Relaxed structures from a DFT study of interstitial Ta in MoSi2 (P6222)

They can include metastable forms and reference structures, such as a clean host or a free molecule. Learned potentials proposed many of the starting structures, and made any amorphous part.

A periodic cell (Mo24Si48Ta, charge +2, net moment 1 μB), relaxed in HSE06:
73
Lattice="0 -7.9397 -6.5772 0 -7.9397 6.5772 -9.1679 0 -6.5772" pbc="T T T"
Si -8.02 -8.613 -10.956
Mo -8.058 -9.974 -8.778
Si -5.701 -8.615 -8.777
Si -8.06 -7.326 -8.773
Mo -5.744 -5.958 -8.779
Si -8.003 -4.618 -8.758
Si -6.875 -10.649 -6.615
Si -4.593 -9.254 -6.617
Mo -6.87 -7.975 -6.622
Mo -2.347 -7.892 -6.574
Si -9.156 -6.678 -6.599
Si -4.607 -6.666 -6.601
Si -6.882 -5.26 -6.606
Mo -4.596 -3.975 -6.579
Mo -9.163 -3.921 -6.586
Si -6.837 -13.216 -6.542
Si -6.843 -2.676 -6.54
Si -9.145 -1.323 -6.503
Si -0.904 -6.125 -5.711
Si -8.048 -8.732 -4.564
Si -3.438 -11.243 -4.454
Si -5.675 -7.307 -4.452
Mo -7.989 -5.942 -4.51
Si -5.684 -15.252 -4.357
Si -5.739 -12.58 -4.388
Si -7.974 -11.276 -4.368
Mo -5.73 -9.948 -4.42
Mo -1.16 -9.939 -4.392
Si -3.495 -8.62 -4.41
Mo -3.397 -5.961 -4.371
Si -5.726 -4.635 -4.391
Si -7.985 -3.345 -4.383
Si -3.439 -3.327 -4.372
Mo -8.052 -13.894 -4.349
Mo -5.68 -2.057 -4.308
Si -1.174 -4.463 -4.169
Si -1.241 -7.514 -4.065
Si -7.571 -7.503 -2.714
Mo -1.286 -13.809 -2.354
Si -3.533 -12.516 -2.355
Si -3.485 -15.21 -2.244
Si -5.787 -11.271 -2.202
Si -1.194 -11.288 -2.247
Mo -7.984 -9.892 -2.205
Mo -3.434 -9.946 -2.21
Si -3.445 -7.297 -2.181
Mo -5.72 -5.998 -2.217
Si -8.055 -4.709 -2.222
Si -3.406 -4.613 -2.187
Si -5.784 -3.372 -2.194
Mo -3.398 -1.972 -2.189
Si -5.587 -8.682 -2.111
Si -1.138 -8.719 -2.074
Mo -1.15 -5.962 -2.132
Si -1.153 -3.222 -2.106
Ta -8.69 -6.914 -0.808
Si -2.542 -13.129 -0.296
Mo -0.027 -11.942 0.019
Si -2.276 -10.617 0.011
Si -0.013 -9.304 -0.029
Mo -2.269 -7.982 0.016
Si -4.555 -6.708 0.005
Si -2.31 -5.259 -0.019
Mo -4.602 -3.979 -0.032
Si -2.292 -2.634 -0.006
Si -4.522 -9.313 0.056
Mo -6.68 -8.102 0.12
Mo -3.485 -5.949 2.12
Si -1.192 -4.6 2.114
Mo -1.119 -9.921 2.197
Si -3.443 -8.597 2.2
Si -1.123 -7.275 2.158
Si -1.13 -8.506 4.367

A periodic cell (Mo24Si48Ta, charge +1), relaxed in HSE06:
73
Lattice="0 -7.9397 -6.5772 0 -7.9397 6.5772 -9.1679 0 -6.5772" pbc="T T T"
Si -8.038 -8.645 -10.945
Mo -7.99 -9.981 -8.801
Si -5.718 -8.636 -8.788
Si -8.061 -7.319 -8.787
Mo -5.624 -6.027 -8.804
Si -7.514 -4.566 -8.445
Mo -9.131 -11.913 -6.667
Si -6.806 -10.626 -6.658
Si -9.152 -14.634 -6.608
Si -6.821 -13.209 -6.648
Si -9.154 -9.31 -6.605
Si -4.582 -9.263 -6.599
Mo -6.86 -7.979 -6.579
Mo -2.274 -7.976 -6.59
Si -9.149 -6.722 -6.571
Si -4.572 -6.72 -6.592
Mo -9.145 -4.001 -6.6
Mo -4.559 -4.017 -6.595
Si -6.82 -2.703 -6.575
Si -9.155 -1.338 -6.578
Si -6.779 -5.425 -6.449
Ta -7.882 -13.971 -4.495
Si -7.872 -11.159 -4.547
Si -5.622 -15.319 -4.412
Si -5.663 -12.605 -4.447
Si -3.407 -11.309 -4.404
Mo -5.689 -9.951 -4.425
Mo -1.135 -9.98 -4.407
Si -8.029 -8.616 -4.393
Si -3.417 -8.626 -4.396
Si -5.693 -7.348 -4.385
Si -1.106 -7.242 -4.358
Mo -8.011 -6.011 -4.393
Mo -3.468 -6.003 -4.404
Si -5.728 -4.664 -4.366
Si -7.992 -3.362 -4.416
Mo -5.71 -2.047 -4.394
Si -3.53 -3.321 -4.347
Mo -0.125 -4.495 -3.206
Si -3.4 -12.603 -2.269
Si -3.436 -15.288 -2.232
Mo -1.122 -13.953 -2.247
Si -1.144 -11.309 -2.223
Si -5.603 -11.236 -2.246
Mo -7.999 -9.961 -2.205
Mo -3.422 -9.989 -2.243
Si -1.115 -8.677 -2.214
Si -5.7 -8.648 -2.198
Si -3.486 -7.376 -2.183
Si -8 -7.335 -2.185
Mo -5.717 -6.013 -2.208
Si -7.973 -4.658 -2.233
Si -3.388 -4.681 -2.196
Si -5.727 -3.364 -2.21
Mo -3.464 -1.991 -2.185
Mo -1.299 -6.191 -2.003
Si -1.301 -3.046 -1.966
Si -2.406 -13.397 -0.218
Si -2.282 -10.63 -0.056
Si -4.564 -9.304 -0.01
Mo -2.301 -8.087 0.025
Mo -6.835 -8.026 -0.002
Si -4.551 -6.706 -0.019
Si -2.313 -5.288 0.008
Mo -4.55 -3.992 -0.03
Si -2.341 -2.678 0.085
Si -1.573 -12.451 1.655
Mo -1.118 -9.961 2.203
Si -3.425 -8.66 2.177
Si -1.119 -7.346 2.15
Mo -3.399 -6.005 2.151
Si -1.131 -4.662 2.163
Si -1.089 -8.559 4.357

A periodic cell (Mo24Si48Ta, net moment 1 μB), relaxed in HSE06:
73
Lattice="0 -7.9397 -6.5772 0 -7.9397 6.5772 -9.1679 0 -6.5772" pbc="T T T"
Si -8.039 -8.645 -10.945
Mo -7.99 -9.979 -8.804
Si -5.723 -8.635 -8.798
Si -8.063 -7.33 -8.779
Mo -5.61 -6.041 -8.805
Si -7.469 -4.576 -8.414
Mo -9.144 -11.923 -6.699
Si -6.817 -10.644 -6.661
Si -9.165 -14.615 -6.607
Si -6.835 -13.222 -6.636
Si -9.16 -9.3 -6.607
Si -4.592 -9.27 -6.609
Mo -6.863 -7.98 -6.576
Mo -2.282 -7.986 -6.602
Si -9.156 -6.707 -6.59
Si -4.558 -6.726 -6.599
Mo -9.154 -4.009 -6.599
Mo -4.553 -4.019 -6.595
Si -6.81 -2.701 -6.576
Si -9.166 -1.317 -6.569
Si -6.762 -5.441 -6.43
Si -1.439 -4.658 -4.847
Si -7.912 -11.146 -4.554
Ta -7.945 -13.951 -4.454
Si -5.635 -15.302 -4.419
Si -5.695 -12.608 -4.441
Si -3.424 -11.326 -4.401
Mo -5.695 -9.955 -4.434
Mo -1.136 -9.994 -4.417
Si -8.032 -8.621 -4.387
Si -3.429 -8.637 -4.404
Si -5.69 -7.356 -4.386
Si -1.125 -7.315 -4.371
Mo -8.012 -6.008 -4.393
Mo -3.462 -6.019 -4.421
Si -5.708 -4.655 -4.364
Si -7.988 -3.365 -4.422
Si -3.456 -3.349 -4.378
Mo -5.715 -2.046 -4.404
Mo -0.101 -4.384 -3.082
Si -3.403 -12.614 -2.267
Si -3.433 -15.289 -2.241
Mo -1.131 -13.954 -2.247
Si -1.16 -11.311 -2.228
Si -5.601 -11.217 -2.244
Mo -3.43 -9.993 -2.241
Si -1.125 -8.692 -2.205
Si -5.712 -8.638 -2.191
Si -3.483 -7.378 -2.189
Si -7.998 -7.325 -2.182
Mo -5.717 -6.013 -2.223
Si -7.971 -4.655 -2.238
Si -3.36 -4.676 -2.222
Si -5.724 -3.364 -2.22
Mo -3.478 -1.996 -2.202
Mo -7.967 -9.922 -2.134
Mo -1.285 -6.207 -2.064
Si -1.294 -2.942 -1.93
Si -2.388 -13.36 -0.193
Si -2.282 -10.652 -0.029
Si -4.567 -9.292 -0.014
Mo -2.31 -8.074 0.015
Mo -6.846 -7.978 0.011
Si -4.558 -6.692 -0.028
Si -2.31 -5.315 -0.026
Mo -4.556 -4.007 -0.04
Si -2.362 -2.692 0.096
Si -1.124 -7.349 2.131
Mo -3.402 -6.003 2.145
Mo -1.137 -9.961 2.159
Si -3.439 -8.656 2.164
Si -1.138 -4.67 2.154
Si -1.071 -8.526 4.335

A periodic cell (Mo24Si48Ta, charge -1), relaxed in HSE06:
73
Lattice="0 -7.9397 -6.5772 0 -7.9397 6.5772 -9.1679 0 -6.5772" pbc="T T T"
Si -8.034 -8.644 -10.945
Mo -7.991 -9.979 -8.803
Si -5.719 -8.634 -8.799
Si -8.061 -7.338 -8.776
Mo -5.607 -6.048 -8.798
Si -7.476 -4.598 -8.419
Mo -9.147 -11.928 -6.701
Si -6.822 -10.652 -6.661
Si -9.161 -14.611 -6.606
Si -6.84 -13.232 -6.631
Si -9.165 -9.296 -6.611
Si -4.59 -9.275 -6.611
Mo -6.865 -7.983 -6.575
Mo -2.281 -7.992 -6.598
Si -9.156 -6.698 -6.595
Si -4.556 -6.73 -6.597
Mo -9.155 -4.011 -6.595
Mo -4.55 -4.018 -6.588
Si -6.801 -2.697 -6.575
Si -9.163 -1.314 -6.56
Si -6.761 -5.443 -6.431
Si -1.428 -4.678 -4.835
Si -7.916 -11.126 -4.552
Mo -5.689 -9.957 -4.453
Si -5.641 -15.296 -4.419
Ta -7.956 -13.954 -4.444
Si -5.7 -12.61 -4.437
Si -3.429 -11.33 -4.399
Mo -1.137 -9.996 -4.412
Si -8.04 -8.628 -4.383
Si -3.43 -8.638 -4.401
Si -5.693 -7.362 -4.383
Si -1.124 -7.32 -4.378
Mo -8.013 -6.008 -4.388
Mo -3.462 -6.027 -4.424
Si -5.706 -4.655 -4.365
Si -7.983 -3.368 -4.422
Si -3.446 -3.353 -4.384
Mo -5.717 -2.044 -4.402
Mo -0.095 -4.328 -3.077
Si -3.409 -12.62 -2.262
Si -3.426 -15.29 -2.242
Mo -1.132 -13.956 -2.249
Si -1.167 -11.314 -2.223
Si -5.607 -11.223 -2.239
Mo -3.432 -9.994 -2.238
Si -1.129 -8.686 -2.206
Si -5.725 -8.646 -2.196
Si -3.481 -7.375 -2.192
Si -7.992 -7.334 -2.174
Mo -5.717 -6.014 -2.226
Si -7.972 -4.658 -2.234
Si -3.349 -4.672 -2.234
Si -5.722 -3.366 -2.221
Mo -3.482 -1.99 -2.201
Mo -7.936 -9.929 -2.077
Mo -1.276 -6.207 -2.085
Si -1.29 -2.911 -1.921
Si -2.384 -13.36 -0.186
Si -2.291 -10.645 -0.025
Si -4.569 -9.284 -0.019
Mo -6.842 -7.956 0.022
Mo -2.312 -8.044 -0.007
Si -4.561 -6.689 -0.031
Si -2.308 -5.321 -0.037
Mo -4.559 -4.021 -0.044
Si -2.363 -2.697 0.1
Mo -1.166 -9.968 2.113
Si -1.128 -7.356 2.124
Mo -3.404 -6 2.142
Si -3.44 -8.652 2.153
Si -1.142 -4.672 2.154
Si -1.061 -8.523 4.33

A periodic cell (Mo24Si48Ta, charge +1, net moment 2 μB), relaxed in HSE06:
73
Lattice="0 -7.9397 -6.5772 0 -7.9397 6.5772 -9.1679 0 -6.5772" pbc="T T T"
Si -8.023 -8.612 -10.955
Mo -8.058 -9.975 -8.782
Si -5.7 -8.616 -8.777
Si -8.064 -7.326 -8.771
Mo -5.74 -5.962 -8.779
Si -8.002 -4.623 -8.756
Si -6.877 -10.65 -6.612
Si -4.589 -9.253 -6.617
Mo -6.873 -7.978 -6.623
Mo -2.335 -7.899 -6.574
Si -9.158 -6.678 -6.59
Si -4.603 -6.667 -6.601
Si -6.881 -5.263 -6.602
Mo -4.596 -3.975 -6.574
Mo -9.164 -3.932 -6.582
Si -6.861 -13.206 -6.54
Si -6.842 -2.67 -6.545
Si -9.139 -1.308 -6.522
Si -8.05 -8.752 -4.574
Si -3.437 -11.243 -4.454
Si -5.676 -7.307 -4.452
Mo -7.985 -5.945 -4.501
Si -5.684 -15.25 -4.357
Si -5.739 -12.583 -4.391
Si -7.974 -11.281 -4.368
Mo -5.726 -9.95 -4.427
Mo -1.161 -9.931 -4.398
Si -3.492 -8.617 -4.41
Mo -3.397 -5.964 -4.368
Si -5.727 -4.635 -4.383
Si -7.981 -3.344 -4.39
Si -3.439 -3.326 -4.371
Mo -8.056 -13.891 -4.336
Mo -5.677 -2.057 -4.303
Si -1.177 -4.469 -4.174
Si -1.236 -7.497 -4.078
Si -7.566 -7.545 -2.738
Mo -1.304 -13.802 -2.367
Si -3.533 -12.517 -2.355
Si -3.476 -15.209 -2.239
Si -5.786 -11.275 -2.202
Si -1.198 -11.286 -2.241
Mo -7.982 -9.928 -2.212
Mo -3.438 -9.947 -2.213
Si -3.453 -7.297 -2.178
Mo -5.726 -6.006 -2.216
Si -8.059 -4.685 -2.223
Si -3.412 -4.616 -2.185
Si -5.781 -3.371 -2.191
Mo -3.403 -1.976 -2.185
Si -5.592 -8.699 -2.093
Si -1.142 -8.713 -2.082
Mo -1.155 -5.963 -2.129
Si -1.154 -3.225 -2.107
Ta -8.655 -6.873 -0.85
Si -2.547 -13.129 -0.293
Si -2.277 -10.613 0.012
Si -0.024 -9.302 -0.031
Mo -2.27 -7.982 0.014
Si -4.565 -6.706 0.01
Si -2.312 -5.258 -0.018
Mo -4.604 -3.979 -0.03
Si -2.29 -2.638 -0.008
Mo -0.021 -11.906 0.051
Si -4.526 -9.31 0.067
Mo -6.68 -8.105 0.133
Si -0.882 -14.064 0.833
Mo -3.486 -5.945 2.12
Si -1.192 -4.598 2.116
Mo -1.14 -9.91 2.21
Si -3.438 -8.599 2.206
Si -1.131 -7.278 2.168
Si -1.092 -8.504 4.381

A periodic cell (Mo24Si48Ta, charge +3), relaxed in DD-RSH-CAM:
73
Lattice="0 -7.9397 -6.5772 0 -7.9397 6.5772 -9.1679 0 -6.5772" pbc="T T T"
Si -8.153 -8.584 -11.089
Si -6.54 -8.307 -9.377
Mo -8.126 -9.946 -8.768
Mo -5.731 -5.921 -8.823
Si -7.98 -4.554 -8.768
Si -8.294 -7.133 -8.63
Si -4.95 -8.302 -8.012
Si -9.118 -14.527 -6.552
Si -6.872 -13.157 -6.562
Si -6.855 -10.538 -6.586
Mo -6.969 -7.903 -6.589
Si -6.879 -5.237 -6.569
Si -6.861 -2.646 -6.564
Si -9.16 -1.296 -6.613
Mo -9.154 -11.879 -6.534
Mo -4.571 -11.877 -6.522
Mo -2.18 -7.911 -6.524
Mo -9.14 -3.948 -6.549
Ta -4.519 -6.53 -6.404
Si -4.303 -9.432 -6.244
Si -5.63 -15.085 -4.549
Mo -8.033 -13.865 -4.354
Si -5.77 -12.492 -4.362
Si -8 -11.209 -4.382
Mo -1.157 -9.884 -4.381
Si -8.025 -8.559 -4.365
Si -5.731 -4.614 -4.351
Si -8.007 -3.316 -4.373
Mo -5.749 -1.967 -4.425
Si -3.398 -11.237 -4.323
Mo -5.729 -9.9 -4.338
Si -3.402 -8.472 -4.282
Si -5.8 -7.263 -4.288
Si -1.109 -7.232 -4.326
Mo -8.021 -5.917 -4.337
Si -1.131 -4.572 -4.339
Si -3.392 -3.257 -4.338
Mo -3.384 -5.875 -4.232
Si -3.196 -15.105 -2.244
Mo -1.096 -13.839 -2.18
Si -5.748 -11.206 -2.167
Si -1.184 -11.225 -2.164
Mo -8.002 -9.887 -2.169
Mo -3.433 -9.885 -2.159
Si -1.175 -8.589 -2.153
Si -5.693 -8.549 -2.153
Si -8.024 -7.246 -2.166
Mo -5.704 -5.891 -2.155
Si -7.971 -4.573 -2.164
Si -1.127 -3.281 -2.176
Si -5.731 -3.222 -2.173
Mo -3.354 -1.971 -2.165
Si -3.42 -12.545 -2.146
Si -3.45 -7.253 -2.133
Mo -1.164 -5.895 -2.136
Si -3.406 -4.547 -2.128
Si -2.228 -13.156 0.049
Mo -4.569 -11.834 0.03
Si -2.271 -10.565 0.036
Si -4.579 -9.178 0.016
Si -0.03 -9.215 0.034
Mo -6.864 -7.884 0.004
Mo -2.297 -7.903 0.048
Si -4.523 -6.579 -0.033
Si -2.287 -5.23 0.043
Si -2.189 -2.688 0.013
Si -0.039 -6.589 0.108
Mo -1.126 -9.883 2.222
Si -3.449 -8.571 2.228
Si -1.12 -7.264 2.229
Mo -3.424 -5.912 2.2
Si -1.143 -4.573 2.225
Si -1.061 -8.566 4.405

A periodic cell (Mo24Si48Ta, charge +2, net moment 1 μB), relaxed in DD-RSH-CAM:
73
Lattice="0 -7.9397 -6.5772 0 -7.9397 6.5772 -9.1679 0 -6.5772" pbc="T T T"
Si -8.02 -8.612 -10.958
Mo -8.056 -9.972 -8.779
Si -5.703 -8.615 -8.778
Si -8.06 -7.325 -8.775
Mo -5.745 -5.958 -8.781
Si -8.006 -4.62 -8.759
Si -6.875 -10.646 -6.615
Si -4.594 -9.255 -6.616
Mo -6.87 -7.974 -6.622
Mo -2.346 -7.897 -6.571
Si -9.156 -6.677 -6.6
Si -4.606 -6.666 -6.601
Si -6.882 -5.262 -6.608
Mo -4.598 -3.974 -6.577
Mo -9.162 -3.924 -6.584
Si -6.834 -13.215 -6.541
Si -6.845 -2.676 -6.543
Si -9.148 -1.327 -6.504
Si -0.909 -6.122 -5.704
Si -8.048 -8.735 -4.567
Si -3.437 -11.243 -4.453
Si -5.676 -7.307 -4.451
Mo -7.99 -5.942 -4.511
Si -5.686 -15.249 -4.357
Si -5.738 -12.579 -4.387
Si -7.976 -11.277 -4.367
Mo -5.73 -9.948 -4.42
Mo -1.158 -9.945 -4.39
Si -3.494 -8.622 -4.409
Mo -3.398 -5.96 -4.374
Si -5.726 -4.636 -4.391
Si -7.986 -3.344 -4.383
Si -3.441 -3.326 -4.372
Mo -8.051 -13.894 -4.349
Mo -5.682 -2.054 -4.313
Si -1.174 -4.46 -4.166
Si -1.243 -7.518 -4.061
Si -7.568 -7.505 -2.719
Mo -1.287 -13.808 -2.358
Si -3.535 -12.516 -2.355
Si -3.483 -15.21 -2.24
Si -5.788 -11.27 -2.202
Si -1.192 -11.289 -2.243
Mo -7.986 -9.894 -2.204
Mo -3.434 -9.947 -2.21
Si -3.442 -7.297 -2.182
Mo -5.716 -5.996 -2.216
Si -8.053 -4.706 -2.221
Si -3.405 -4.613 -2.188
Si -5.781 -3.37 -2.194
Mo -3.4 -1.972 -2.189
Si -5.586 -8.684 -2.112
Si -1.139 -8.722 -2.071
Mo -1.15 -5.961 -2.132
Si -1.153 -3.22 -2.105
Ta -8.694 -6.907 -0.808
Si -2.544 -13.129 -0.297
Mo -0.025 -11.94 0.023
Si -2.276 -10.616 0.011
Si -0.013 -9.305 -0.029
Mo -2.27 -7.981 0.018
Si -4.553 -6.705 0.004
Si -2.309 -5.262 -0.02
Mo -4.6 -3.979 -0.029
Si -2.291 -2.634 -0.004
Si -4.521 -9.314 0.055
Mo -6.677 -8.1 0.118
Mo -3.483 -5.949 2.121
Si -1.188 -4.601 2.113
Mo -1.123 -9.919 2.195
Si -3.443 -8.596 2.2
Si -1.123 -7.275 2.158
Si -1.13 -8.509 4.367

A periodic cell (Mo24Si48Ta, charge +1), relaxed in DD-RSH-CAM:
73
Lattice="0 -7.9397 -6.5772 0 -7.9397 6.5772 -9.1679 0 -6.5772" pbc="T T T"
Si -8.037 -8.645 -10.946
Mo -7.99 -9.983 -8.8
Si -5.721 -8.637 -8.789
Si -8.061 -7.314 -8.786
Mo -5.623 -6.027 -8.803
Si -7.512 -4.564 -8.439
Si -6.819 -13.21 -6.653
Mo -9.129 -11.916 -6.663
Si -6.805 -10.625 -6.659
Si -9.153 -14.629 -6.611
Si -9.155 -9.309 -6.605
Si -4.583 -9.265 -6.599
Mo -6.86 -7.98 -6.575
Mo -2.274 -7.976 -6.592
Si -9.149 -6.719 -6.571
Si -4.572 -6.722 -6.591
Mo -9.147 -4.002 -6.597
Mo -4.56 -4.021 -6.593
Si -6.821 -2.705 -6.577
Si -9.157 -1.338 -6.58
Si -6.778 -5.428 -6.445
Ta -7.883 -13.968 -4.497
Si -7.87 -11.16 -4.547
Si -5.625 -15.317 -4.412
Si -5.662 -12.604 -4.445
Si -3.407 -11.308 -4.403
Mo -5.687 -9.95 -4.423
Mo -1.135 -9.981 -4.409
Si -8.028 -8.618 -4.392
Si -3.413 -8.627 -4.396
Si -5.693 -7.349 -4.384
Si -1.105 -7.241 -4.358
Mo -8.01 -6.014 -4.394
Mo -3.47 -6.005 -4.405
Si -5.728 -4.664 -4.365
Si -7.994 -3.361 -4.416
Mo -5.712 -2.047 -4.399
Si -3.531 -3.319 -4.348
Mo -0.126 -4.501 -3.206
Si -3.4 -12.603 -2.271
Si -3.437 -15.287 -2.233
Mo -1.123 -13.955 -2.249
Si -1.142 -11.308 -2.222
Si -5.6 -11.232 -2.245
Mo -7.996 -9.961 -2.206
Mo -3.421 -9.99 -2.24
Si -1.113 -8.677 -2.213
Si -5.698 -8.648 -2.198
Si -3.486 -7.375 -2.183
Si -8 -7.333 -2.185
Mo -5.715 -6.011 -2.212
Si -7.974 -4.659 -2.234
Si -3.388 -4.682 -2.195
Si -5.726 -3.363 -2.211
Mo -3.464 -1.992 -2.187
Mo -1.296 -6.185 -2.004
Si -1.301 -3.048 -1.968
Si -2.408 -13.4 -0.222
Si -2.28 -10.634 -0.054
Si -4.566 -9.303 -0.011
Mo -2.303 -8.088 0.031
Mo -6.836 -8.027 -0.007
Si -4.551 -6.703 -0.02
Si -2.313 -5.289 0.01
Mo -4.55 -3.991 -0.026
Si -2.34 -2.676 0.085
Si -1.576 -12.455 1.655
Si -1.121 -7.346 2.149
Mo -1.122 -9.961 2.199
Si -3.428 -8.658 2.177
Mo -3.399 -6.003 2.152
Si -1.129 -4.663 2.164
Si -1.089 -8.561 4.355

A periodic cell (Mo24Si48Ta, net moment 1 μB), relaxed in DD-RSH-CAM:
73
Lattice="0 -7.9397 -6.5772 0 -7.9397 6.5772 -9.1679 0 -6.5772" pbc="T T T"
Si -8.037 -8.647 -10.946
Mo -7.991 -9.98 -8.804
Si -5.725 -8.636 -8.798
Si -8.062 -7.329 -8.777
Mo -5.61 -6.043 -8.806
Si -7.466 -4.576 -8.41
Mo -9.142 -11.925 -6.695
Si -6.815 -10.642 -6.661
Si -9.167 -14.613 -6.61
Si -6.834 -13.224 -6.639
Si -9.16 -9.301 -6.606
Si -4.593 -9.271 -6.609
Mo -6.863 -7.981 -6.575
Mo -2.282 -7.988 -6.6
Si -9.154 -6.704 -6.589
Si -4.557 -6.726 -6.599
Mo -9.155 -4.01 -6.598
Mo -4.552 -4.019 -6.592
Si -6.81 -2.702 -6.578
Si -9.166 -1.319 -6.571
Si -6.76 -5.443 -6.428
Si -1.442 -4.659 -4.849
Si -7.908 -11.145 -4.553
Ta -7.943 -13.95 -4.458
Si -5.637 -15.302 -4.419
Si -5.693 -12.607 -4.44
Si -3.425 -11.326 -4.399
Mo -5.692 -9.953 -4.434
Mo -1.137 -9.994 -4.417
Si -8.031 -8.621 -4.386
Si -3.427 -8.637 -4.403
Si -5.691 -7.355 -4.387
Si -1.125 -7.315 -4.371
Mo -8.013 -6.008 -4.393
Mo -3.462 -6.02 -4.42
Si -5.707 -4.654 -4.364
Si -7.989 -3.365 -4.423
Si -3.458 -3.347 -4.378
Mo -5.717 -2.045 -4.406
Mo -0.102 -4.387 -3.08
Mo -1.13 -13.952 -2.251
Si -3.404 -12.615 -2.267
Si -3.432 -15.289 -2.24
Si -1.159 -11.311 -2.227
Si -5.598 -11.214 -2.244
Mo -3.426 -9.992 -2.239
Si -1.125 -8.694 -2.205
Si -5.712 -8.639 -2.192
Si -3.486 -7.378 -2.191
Si -7.997 -7.324 -2.183
Mo -5.716 -6.011 -2.223
Si -7.972 -4.656 -2.238
Si -3.362 -4.676 -2.221
Si -5.723 -3.362 -2.22
Mo -3.482 -1.995 -2.202
Mo -7.97 -9.923 -2.138
Mo -1.289 -6.208 -2.062
Si -1.297 -2.94 -1.928
Si -2.39 -13.363 -0.196
Si -2.28 -10.652 -0.028
Si -4.567 -9.292 -0.015
Mo -2.309 -8.07 0.014
Mo -6.847 -7.978 0.01
Si -4.558 -6.69 -0.028
Si -2.31 -5.315 -0.025
Mo -4.557 -4.009 -0.038
Si -2.365 -2.691 0.098
Si -1.125 -7.348 2.13
Mo -3.402 -6.003 2.144
Mo -1.136 -9.961 2.161
Si -3.438 -8.656 2.164
Si -1.137 -4.669 2.154
Si -1.073 -8.525 4.335

A periodic cell (Mo24Si48Ta, charge -1), relaxed in DD-RSH-CAM:
73
Lattice="0 -7.9397 -6.5772 0 -7.9397 6.5772 -9.1679 0 -6.5772" pbc="T T T"
Si -8.035 -8.645 -10.947
Mo -7.99 -9.979 -8.805
Si -5.723 -8.636 -8.799
Si -8.059 -7.333 -8.775
Mo -5.605 -6.049 -8.8
Si -7.473 -4.591 -8.413
Mo -9.143 -11.926 -6.697
Si -6.819 -10.65 -6.661
Si -9.162 -14.609 -6.609
Si -6.839 -13.231 -6.637
Si -9.163 -9.296 -6.609
Si -4.592 -9.275 -6.611
Mo -6.864 -7.984 -6.571
Mo -2.281 -7.993 -6.6
Si -9.153 -6.697 -6.593
Si -4.554 -6.73 -6.598
Mo -9.158 -4.011 -6.591
Mo -4.55 -4.019 -6.588
Si -6.805 -2.699 -6.579
Si -9.166 -1.316 -6.563
Si -6.758 -5.445 -6.429
Si -1.43 -4.675 -4.838
Ta -7.952 -13.957 -4.452
Si -7.909 -11.133 -4.548
Mo -5.683 -9.956 -4.452
Si -5.644 -15.297 -4.421
Si -5.699 -12.609 -4.437
Si -3.429 -11.33 -4.398
Mo -1.138 -9.997 -4.415
Si -8.036 -8.628 -4.38
Si -3.425 -8.638 -4.402
Si -5.691 -7.361 -4.384
Si -1.123 -7.317 -4.376
Mo -8.009 -6.007 -4.39
Mo -3.463 -6.027 -4.424
Si -5.705 -4.654 -4.365
Si -7.985 -3.368 -4.423
Si -3.446 -3.352 -4.383
Mo -5.719 -2.044 -4.405
Mo -0.1 -4.336 -3.071
Mo -1.134 -13.955 -2.251
Si -3.408 -12.62 -2.263
Si -3.428 -15.29 -2.242
Si -1.165 -11.312 -2.223
Si -5.605 -11.218 -2.242
Mo -3.43 -9.994 -2.235
Si -1.127 -8.688 -2.204
Si -5.724 -8.646 -2.2
Si -3.483 -7.377 -2.191
Si -7.995 -7.33 -2.177
Mo -5.716 -6.012 -2.228
Si -7.973 -4.658 -2.236
Si -3.351 -4.675 -2.231
Si -5.723 -3.365 -2.221
Mo -3.485 -1.993 -2.203
Mo -7.948 -9.921 -2.088
Mo -1.277 -6.204 -2.077
Si -1.292 -2.915 -1.92
Si -2.387 -13.363 -0.19
Si -2.286 -10.648 -0.024
Si -4.571 -9.286 -0.021
Mo -2.312 -8.053 0.003
Mo -6.844 -7.962 0.014
Si -4.56 -6.689 -0.031
Si -2.309 -5.321 -0.034
Mo -4.56 -4.02 -0.041
Si -2.366 -2.696 0.101
Mo -1.161 -9.963 2.123
Si -1.127 -7.353 2.125
Mo -3.402 -6.001 2.142
Si -3.442 -8.653 2.156
Si -1.141 -4.671 2.155
Si -1.063 -8.522 4.33
